Relaxed structures: CoSi

In CoSi, every Co atom was replaced by Fe, Ru, Ir or Pt. Each began in the structure of CoSi, and the atoms and the lattice relaxed within its symmetry.

PtSi (P213), held on the lattice of CoSi, relaxed in PBE:
{"group": "P2_13", "cell": {"a": 4.431}, "sites": [["Pt", "4a", 0.0749, 0.9251, 0.4251], ["Si", "4a", 0.0892, 0.4108, 0.5892]]}
